Relaxed structures: Ag6CSe

In Ag6CSe, every Se atom was replaced by S or Te. Each began in the structure of Ag6CSe, and the atoms and the lattice relaxed within its symmetry.

Ag6CS (P-6m2), unstable to distortion according to a learned potential, relaxed in PBE (GPAW):
{"group": "P-6m2", "cell": {"a": 4.521, "c": 7.901}, "sites": [["Ag", "1e", "2/3", "1/3", 0], ["Ag", "1f", "2/3", "1/3", 0.5], ["Ag", "2g", 0, 0, 0.2818], ["Ag", "2h", "1/3", "2/3", 0.1697], ["C", "1a", 0, 0, 0], ["S", "1d", "1/3", "2/3", 0.5]]}

Ag6CS (P-6m2), held on the lattice of Ag6CSe, relaxed in PBE (GPAW):
{"group": "P-6m2", "cell": {"a": 4.569, "c": 8.109}, "sites": [["Ag", "1e", "2/3", "1/3", 0], ["Ag", "1f", "2/3", "1/3", 0.5], ["Ag", "2g", 0, 0, 0.2732], ["Ag", "2h", "1/3", "2/3", 0.1683], ["C", "1a", 0, 0, 0], ["S", "1d", "1/3", "2/3", 0.5]]}
